Relaxed structures: Cd5SSeTe3

Biaxial strain was applied to Cd5SSeTe3 in the (001) plane. Positive strain is tensile. Indices refer to the conventional cell of the ordered crystal (Cm). The atoms and the rest of the lattice relaxed, so that the only stress is the imposed one.

Cd5SSeTe3 (Cm), relaxed in PBEsol (VASP):
{"group": "Cm", "cell": {"a": 23.123, "b": 4.445, "c": 6.238, "beta": 105.62}, "sites": [["Cd", "2a", 0.1099, 0.5, 0.6281], ["Cd", "2a", 0.2055, 0, 0.1684], ["Cd", "2a", 0.2904, 0.5, 0.7736], ["Cd", "2a", 0.3945, 0, 0.4138], ["Cd", "2a", 0.4997, 0.5, 0.0199], ["S", "2a", 0.2036, 0.5, 0.9538], ["Se", "2a", 0.2944, 0, 0.5422], ["Te", "2a", 0.0019, 0.5, 0.7527], ["Te", "2a", 0.1075, 0, 0.3554], ["Te", "2a", 0.3925, 0.5, 0.142]]}

Cd5SSeTe3 (Cm), +1.5% biaxial strain in the (001) plane, relaxed in HSE06 (VASP):
{"group": "Cm", "cell": {"a": 23.626, "b": 4.551, "c": 6.181, "beta": 104.69}, "sites": [["Cd", "2a", 0.0004, 0, 0.0184], ["Cd", "2a", 0.1061, 0.5, 0.6248], ["Cd", "2a", 0.2096, 0, 0.1946], ["Cd", "2a", 0.2947, 0.5, 0.76], ["Cd", "2a", 0.3903, 0, 0.4084], ["S", "2a", 0.2963, 0, 0.5465], ["Se", "2a", 0.2051, 0.5, 0.9538], ["Te", "2a", 0.1067, 0, 0.3557], ["Te", "2a", 0.3927, 0.5, 0.1404], ["Te", "2a", 0.4981, 0, 0.7474]]}

Cd5SSeTe3 (Cm), +1.5% biaxial strain in the (001) plane, relaxed in PBEsol (VASP):
{"group": "Cm", "cell": {"a": 23.375, "b": 4.511, "c": 6.107, "beta": 104.68}, "sites": [["Cd", "2a", 0.1098, 0.5, 0.5914], ["Cd", "2a", 0.2053, 0, 0.2419], ["Cd", "2a", 0.2901, 0.5, 0.8059], ["Cd", "2a", 0.3941, 0, 0.375], ["Cd", "2a", 0.4995, 0.5, 0.9805], ["S", "2a", 0.2037, 0.5, 0.4526], ["Se", "2a", 0.2949, 0, 0.0461], ["Te", "2a", 0.0021, 0.5, 0.2526], ["Te", "2a", 0.1075, 0, 0.8598], ["Te", "2a", 0.393, 0.5, 0.6442]]}

Cd5SSeTe3 (Cm), +1.5% biaxial strain in the (001) plane, relaxed in r2SCAN (VASP):
{"group": "Cm", "cell": {"a": 23.609, "b": 4.553, "c": 6.159, "beta": 104.66}, "sites": [["Cd", "2a", 0.0004, 0, 0.02], ["Cd", "2a", 0.1061, 0.5, 0.6254], ["Cd", "2a", 0.2099, 0, 0.1935], ["Cd", "2a", 0.2945, 0.5, 0.7579], ["Cd", "2a", 0.3902, 0, 0.4089], ["S", "2a", 0.2962, 0, 0.5469], ["Se", "2a", 0.2052, 0.5, 0.9539], ["Te", "2a", 0.1071, 0, 0.3559], ["Te", "2a", 0.3924, 0.5, 0.14], ["Te", "2a", 0.4981, 0, 0.7476]]}

Cd5SSeTe3 (Cm), +3% biaxial strain in the (001) plane, relaxed in HSE06 (VASP):
{"group": "Cm", "cell": {"a": 23.885, "b": 4.618, "c": 6.05, "beta": 103.74}, "sites": [["Cd", "2a", 0.1097, 0.5, 0.5914], ["Cd", "2a", 0.2052, 0, 0.2393], ["Cd", "2a", 0.2902, 0.5, 0.8041], ["Cd", "2a", 0.3935, 0, 0.3749], ["Cd", "2a", 0.4994, 0.5, 0.9828], ["S", "2a", 0.2038, 0.5, 0.4529], ["Se", "2a", 0.2952, 0, 0.0455], ["Te", "2a", 0.002, 0.5, 0.2539], ["Te", "2a", 0.1073, 0, 0.8598], ["Te", "2a", 0.3937, 0.5, 0.6452]]}

Cd5SSeTe3 (Cm), +3% biaxial strain in the (001) plane, relaxed in PBEsol (VASP):
{"group": "Cm", "cell": {"a": 23.634, "b": 4.578, "c": 5.969, "beta": 103.71}, "sites": [["Cd", "2a", 0.0006, 0, 0.0183], ["Cd", "2a", 0.1064, 0.5, 0.6254], ["Cd", "2a", 0.21, 0, 0.1953], ["Cd", "2a", 0.2948, 0.5, 0.7588], ["Cd", "2a", 0.3902, 0, 0.4089], ["S", "2a", 0.2962, 0, 0.5481], ["Se", "2a", 0.2048, 0.5, 0.9547], ["Te", "2a", 0.1065, 0, 0.3548], ["Te", "2a", 0.3926, 0.5, 0.1399], ["Te", "2a", 0.4979, 0, 0.7457]]}

Cd5SSeTe3 (Cm), +3% biaxial strain in the (001) plane, relaxed in r2SCAN (VASP):
{"group": "Cm", "cell": {"a": 23.873, "b": 4.621, "c": 6.02, "beta": 103.7}, "sites": [["Cd", "2a", 0.1098, 0.5, 0.5907], ["Cd", "2a", 0.2054, 0, 0.2415], ["Cd", "2a", 0.2899, 0.5, 0.8053], ["Cd", "2a", 0.3935, 0, 0.3742], ["Cd", "2a", 0.4995, 0.5, 0.9812], ["S", "2a", 0.2039, 0.5, 0.4523], ["Se", "2a", 0.2951, 0, 0.0454], ["Te", "2a", 0.002, 0.5, 0.2539], ["Te", "2a", 0.1076, 0, 0.8602], ["Te", "2a", 0.3934, 0.5, 0.6453]]}

Cd5SSeTe3 (Cm), +4.5% biaxial strain in the (001) plane, relaxed in HSE06 (VASP):
{"group": "Cm", "cell": {"a": 24.155, "b": 4.685, "c": 5.912, "beta": 102.8}, "sites": [["Cd", "2a", 0.0007, 0, 0.0158], ["Cd", "2a", 0.1069, 0.5, 0.6251], ["Cd", "2a", 0.21, 0, 0.1973], ["Cd", "2a", 0.2949, 0.5, 0.7617], ["Cd", "2a", 0.3903, 0, 0.4087], ["S", "2a", 0.2961, 0, 0.548], ["Se", "2a", 0.2044, 0.5, 0.9553], ["Te", "2a", 0.106, 0, 0.3538], ["Te", "2a", 0.3928, 0.5, 0.1399], ["Te", "2a", 0.4979, 0, 0.7445]]}

Cd5SSeTe3 (Cm), +4.5% biaxial strain in the (001) plane, relaxed in PBEsol (VASP):
{"group": "Cm", "cell": {"a": 23.908, "b": 4.645, "c": 5.825, "beta": 102.78}, "sites": [["Cd", "2a", 0.0008, 0, 0.0165], ["Cd", "2a", 0.1068, 0.5, 0.6256], ["Cd", "2a", 0.2102, 0, 0.197], ["Cd", "2a", 0.2949, 0.5, 0.76], ["Cd", "2a", 0.3901, 0, 0.4089], ["S", "2a", 0.2961, 0, 0.5494], ["Se", "2a", 0.2045, 0.5, 0.9558], ["Te", "2a", 0.1061, 0, 0.3535], ["Te", "2a", 0.3927, 0.5, 0.1396], ["Te", "2a", 0.4978, 0, 0.7436]]}

Cd5SSeTe3 (Cm), +4.5% biaxial strain in the (001) plane, relaxed in r2SCAN (VASP):
{"group": "Cm", "cell": {"a": 24.148, "b": 4.688, "c": 5.874, "beta": 102.76}, "sites": [["Cd", "2a", 0.1098, 0.5, 0.5903], ["Cd", "2a", 0.2053, 0, 0.2409], ["Cd", "2a", 0.2897, 0.5, 0.804], ["Cd", "2a", 0.393, 0, 0.374], ["Cd", "2a", 0.4994, 0.5, 0.9825], ["S", "2a", 0.204, 0.5, 0.4513], ["Se", "2a", 0.2954, 0, 0.0445], ["Te", "2a", 0.0021, 0.5, 0.2556], ["Te", "2a", 0.1076, 0, 0.8604], ["Te", "2a", 0.3937, 0.5, 0.6464]]}

Cd5SSeTe3 (Cm), +4.5% biaxial strain in the (001) plane, other dimensions held, relaxed in HSE06 (VASP):
{"group": "Cm", "cell": {"a": 24.152, "b": 4.685, "c": 6.328, "beta": 103.9}, "sites": [["Cd", "2a", 0.0007, 0, 0.0129], ["Cd", "2a", 0.1068, 0.5, 0.6227], ["Cd", "2a", 0.2097, 0, 0.1989], ["Cd", "2a", 0.2949, 0.5, 0.7656], ["Cd", "2a", 0.3901, 0, 0.4062], ["S", "2a", 0.2963, 0, 0.5452], ["Se", "2a", 0.2045, 0.5, 0.9538], ["Te", "2a", 0.1059, 0, 0.3556], ["Te", "2a", 0.393, 0.5, 0.1416], ["Te", "2a", 0.4982, 0, 0.7474]]}

Cd5SSeTe3 (Cm), +4.5% biaxial strain in the (001) plane, other dimensions held, relaxed in PBEsol (VASP):
{"group": "Cm", "cell": {"a": 23.893, "b": 4.645, "c": 6.259, "beta": 103.9}, "sites": [["Cd", "2a", 0.0007, 0, 0.0139], ["Cd", "2a", 0.1068, 0.5, 0.6232], ["Cd", "2a", 0.2098, 0, 0.1984], ["Cd", "2a", 0.295, 0.5, 0.7638], ["Cd", "2a", 0.3902, 0, 0.4065], ["S", "2a", 0.2963, 0, 0.5459], ["Se", "2a", 0.2045, 0.5, 0.9542], ["Te", "2a", 0.1059, 0, 0.3556], ["Te", "2a", 0.3929, 0.5, 0.1414], ["Te", "2a", 0.498, 0, 0.7471]]}

Cd5SSeTe3 (Cm), +4.5% biaxial strain in the (001) plane, other dimensions held, relaxed in r2SCAN (VASP):
{"group": "Cm", "cell": {"a": 24.132, "b": 4.688, "c": 6.313, "beta": 103.88}, "sites": [["Cd", "2a", 0.1099, 0.5, 0.5931], ["Cd", "2a", 0.2052, 0, 0.2363], ["Cd", "2a", 0.2901, 0.5, 0.802], ["Cd", "2a", 0.3931, 0, 0.3766], ["Cd", "2a", 0.4994, 0.5, 0.986], ["S", "2a", 0.2038, 0.5, 0.4542], ["Se", "2a", 0.2954, 0, 0.0459], ["Te", "2a", 0.0019, 0.5, 0.2527], ["Te", "2a", 0.1073, 0, 0.8587], ["Te", "2a", 0.3939, 0.5, 0.6444]]}
